Crystal record: SbB2N3 (R-3c)

SbB2N3 was built from AlB2N3 (R-3c; itself made from BN by substitution) by replacing Al by Sb.

We optimised the atoms and lattice with plane-wave rev-vdW-DF2 in VASP, keeping the symmetry.

Computing times, on virtual CPUs of a shared server
Method | k-points | One run
rev-vdW-DF2 (VASP) | 6×6×6 | 4.8 min on 1 CPU
SCAN (VASP) | 6×6×6 | 7.1 min on 2 CPUs
One run is the wall time to compute the 12-atom cell from scratch, at fixed geometry with those k-points, plus any analysis of its bands, orbitals and charges, which differs between methods.

A machine-learned potential finds that this structure, once disturbed, distorts and gains at least 398 meV per atom.

data_SbB2N3
_symmetry_space_group_name_H-M 'R-3c'
_symmetry_Int_Tables_number 167
_cell_length_a 4.996
_cell_length_b 4.996
_cell_length_c 18.043
_cell_angle_alpha 90
_cell_angle_beta 90
_cell_angle_gamma 120
loop_
_atom_site_label
_atom_site_fract_x
_atom_site_fract_y
_atom_site_fract_z
B1 0 0 0.0843
N1 0 0.5579 0.25
Sb1 0 0 0.25

B has 3 N at 1.47 Å; Sb has 3 N at 2.21 Å.

Property | rev-vdW-DF2
Formation energy (eV/atom) | −0.256
Volume per atom (Å³) | 10.83
Highest TO phonon at Γ (cm⁻¹) | 1144

It has no band gap in rev-vdW-DF2. Local-orbital vdW-DF2 in the program SIESTA disagrees on the volume per atom, giving 13.17 Å³.

At 0 K, rev-vdW-DF2 finds it unstable, with imaginary vibration at the zone centre (down to 225i cm⁻¹).